Magnetic moments of Cs2FeNiF6 (R3m)

The starting structure is that of Cs2MnNiF6 (R3m), with Mn replaced by Fe.

VASP relaxed the atoms and the lattice in PBE+U, with PBE PAW potentials (F, Fe_pv, Ni_pv, Cs_sv), a 520 eV cutoff, Gaussian smearing of 0.05 eV, U = 5.3 eV on Fe d, U = 6.2 eV on Ni d and 4×4×4 k-points along the computed cell's own vectors. r2SCAN was run once at that geometry, with no U, from the same starting spins. The spins are collinear and spin–orbit coupling is left out, so no moment has an orbital part. An atom's moment is the part within a sphere round it, so the atoms' moments needn't add up to the cell's. In a test, such moments on V to Ni lay typically 0.2 to 0.4 μB from measured ordered moments. In a test, a search of spin orders like the one below ended with antiparallel spins for three in four known antiferromagnets, and with parallel ones for seven in eight ferromagnets.

Computing times, on virtual CPUs of a shared server
Method | k-points | Work | Runs | Total CPU time
PBE+U (VASP) | 4×4×4 | 1 cell of 20 atoms, relaxed | 7 | 6.6 h
r2SCAN (VASP) | 4×4×4 | 1 cell of 20 atoms, fixed geometry | 1 | 10 h
A total includes any relaxation, mostly from another method's geometry, and further runs for band edges, spin states, other properties or references, whose cells and meshes can differ.

The PBE+U formation energy is against the pure elements, each relaxed by the same method but with no U on Fe or Ni. It includes the fitted corrections of Wang et al. (2021) that the Materials Project uses: −0.462 eV for each F, −2.256 eV for each Fe and −2.541 eV for each Ni. In a test on known compounds, such values lay typically 0.05 eV per atom from measured enthalpies, and over 0.18 in one case of ten. It doesn't show whether the crystal is stable against other compounds.

Property | Method and value
Net spin moment of the 20-atom cell | PBE+U gives 4.00 μB, r2SCAN gives 4.00 μB
Formation energy | PBE+U gives −2.704 eV/atom
Volume | PBE+U gives 16.96 Å³ per atom

In PBE+U the state given has antiparallel spins that don't cancel, and a gap at the computed k-points. Its spins started with sizes of 5 μB on Fe and 3 μB on Ni. The crystal was first relaxed from a start with parallel spins, and two other patterns of signs were then tried at that geometry. The lower lay 10 meV per atom of Fe or Ni below the first state, so it was relaxed in its turn and is the one given. The first had parallel spins, with a net moment of 12.00 μB for this cell. An order that wasn't tried may lie lower. The relaxation kept the symmetry of the atoms and their starting spins. Any distortions of under 0.02 Å were then averaged out.

The crystal is trigonal (R3m). Its 20-atom cell in POSCAR format:
Cs2FeNiF6
1.0
3.1363 5.4322 0
-3.1363 5.4322 0
0 -3.6215 9.9552
F Fe Ni Cs
12 2 2 4
Direct
0.8309 0.4003 0.6316
0.4003 0.8309 0.6316
0.4003 0.4003 0.6316
0.1738 0.5956 0.365
0.5956 0.1738 0.365
0.5956 0.5956 0.365
0.6997 0.2087 0.1172
0.2087 0.6997 0.1172
0.2087 0.2087 0.1172
0.2907 0.7966 0.884
0.7966 0.2907 0.884
0.7966 0.7966 0.884
0.0009 0.0009 0.0028
0.5936 0.5936 0.7808
0.5001 0.5001 0.5004
0.4078 0.4078 0.2235
0.8703 0.8703 0.611
0.1288 0.1288 0.3864
0.715 0.715 0.145
0.2856 0.2856 0.8568

Spin moments in μB, in the same order of atoms:
PBE+U: 0.04 0.04 0.04 0.05 0.05 0.05 0.00 0.00 0.00 0.00 0.00 0.00 −3.78 3.77 1.82 1.83 0.00 0.00 0.00 0.00
r2SCAN: 0.07 0.07 0.07 0.08 0.08 0.08 0.00 0.00 0.00 0.00 0.00 0.00 −3.68 3.68 1.74 1.74 0.00 0.00 0.00 0.00